Crystal record: Li2VNbO6 (Amm2)

Li2VNbO6 was modelled from Li2TaNbO6 (Amm2; itself made from LiTaO3 by substitution) by replacing Ta by V.

Method
Structure relaxed by PBEsol in the program VASP. Also run on that structure: the hybrid r2SCAN0 (VASP). Relaxed separately: the machine-learned potential SevenNet-0.

Computing times, on virtual CPUs of a shared server
Method | k-points | One run
PBEsol (VASP) | 5×5×5 | 2.3 min on 1 CPU
r2SCAN0 (VASP) | 3×3×3 | 5.5 min on 2 CPUs
SevenNet-0 | n/a | under 1 s on 1 CPU
One run is the wall time to compute the 10-atom cell from scratch, at fixed geometry with those k-points, plus any analysis of its bands, orbitals and charges, which differs between methods.

Structure
Orthorhombic, Amm2 (No. 38), with a = 5.431 Å, b = 6.422 Å, c = 7.458 Å
Li 4c (0.254, 0, 0.502)
O 2b (1/2, 0, 0.295), 2a (0, 0, 0.685), 8f (0.261, 0.190, 0.004)
Nb 2a (0, 0, 0.924)
V 2b (1/2, 0, 0.075)

Li has 4 O at 1.94 to 2.04 Å; Nb has 5 O at 1.78 to 1.96 Å; V has 5 O at 1.64 to 1.86 Å.

Stability
At 0 K, SevenNet-0 finds no imaginary vibration in a supercell of 80 atoms.

Properties
Property | Method and value
Band gap (eV) | PBEsol gives 2.22, r2SCAN0 gives 4.87
Formation energy (eV/atom) | PBEsol gives −2.421
Volume per atom (Å³) | PBEsol gives 13.01, SevenNet-0 gives 13.80
Bulk modulus (GPa) | SevenNet-0 gives 61

In PBEsol the gap is nearly direct; the valence edge is mainly O p; the conduction edge is mainly V d.